Relaxed structures: SnGeO4

Films of SnGeO4 with (010) faces were cut to different thicknesses. Each has the bulk's composition, and bare surfaces. Indices refer to the conventional cell of the ordered crystal (Cmmm). On the tetragonal axes of the simpler crystal in which Ge and Sn aren't told apart, (010) is of the type {110}. The in-plane lattice was held at the bulk's, and all atoms relaxed.

The (010) surface of SnGeO4 (Cmmm), 6.6 Å film, relaxed in PBEsol (VASP):
12
Lattice="6.4504 0 0 0 3.0601 0 0 0 18.6832" pbc="T T F"
O 3.225 1.53 6.32
Ge 3.225 0 7.339
O 1.281 0 7.503
O 5.17 0 7.503
Sn 0 1.53 7.946
O 3.225 1.53 8.752
O 0 1.53 9.931
Sn 3.225 1.53 10.737
O 1.945 0 11.18
O 4.506 0 11.18
Ge 0 0 11.344
O 0 1.53 12.363

The (010) surface of SnGeO4 (Cmmm), 9.8 Å film, relaxed in PBEsol (VASP):
18
Lattice="6.4504 0 0 0 3.0601 0 0 0 21.9643" pbc="T T F"
O 3.225 1.53 6.467
O 1.276 0 7.478
Ge 3.226 0 7.512
O 5.176 0 7.476
Sn 0 1.53 7.789
O 3.226 1.53 8.9
O 0 1.53 9.789
Ge 0 0 10.982
O 1.849 0 10.981
O 4.602 0 10.983
Sn 3.226 1.53 10.982
O 0.001 1.53 12.176
O 3.225 1.53 13.064
Sn 0 1.53 14.175
O 1.275 0 14.488
Ge 3.225 0 14.452
O 5.175 0 14.487
O 3.226 1.53 15.498

The (010) surface of SnGeO4 (Cmmm), 13.1 Å film, relaxed in PBEsol (VASP):
24
Lattice="6.4504 0 0 0 3.0601 0 0 0 25.2454" pbc="T T F"
O 3.226 1.53 6.39
Ge 3.226 0 7.429
O 1.276 0 7.495
O 5.176 0 7.494
Sn 0.001 1.53 7.863
O 3.226 1.53 8.817
O 0 1.53 9.861
Sn 3.226 1.53 10.856
O 1.872 0 10.989
O 4.58 0 10.99
Ge 0.001 0 11.111
O 0.001 1.53 12.265
O 3.225 1.53 12.981
Ge 3.225 0 14.135
O 1.354 0 14.256
O 5.097 0 14.256
Sn 0 1.53 14.39
O 3.226 1.53 15.385
O 0 1.53 16.428
Sn 3.225 1.53 17.382
Ge 0 0 17.816
O 1.95 0 17.751
O 4.5 0 17.751
O 0 1.53 18.855

The (010) surface of SnGeO4 (Cmmm), 16.4 Å film, relaxed in PBEsol (VASP):
30
Lattice="6.4504 0 0 0 3.0601 0 0 0 28.5265" pbc="T T F"
O 3.226 1.53 6.427
O 1.276 0 7.481
Ge 3.226 0 7.469
O 5.176 0 7.481
Sn 0.001 1.53 7.821
O 3.226 1.53 8.859
O 0.001 1.53 9.818
Sn 3.226 1.53 10.919
Ge 0.001 0 11.046
O 1.867 0 10.991
O 4.585 0 10.991
O 0.001 1.53 12.201
O 3.226 1.53 13.046
O 1.337 0 14.263
Ge 3.226 0 14.263
O 5.114 0 14.263
Sn 0 1.53 14.263
O 3.226 1.53 15.48
O 0 1.53 16.326
Ge 0 0 17.48
O 1.866 0 17.535
O 4.584 0 17.536
Sn 3.225 1.53 17.608
O 0 1.53 18.709
O 3.225 1.53 19.668
Sn 0 1.53 20.705
O 1.275 0 21.046
O 5.175 0 21.045
Ge 3.225 0 21.057
O 3.226 1.53 22.099
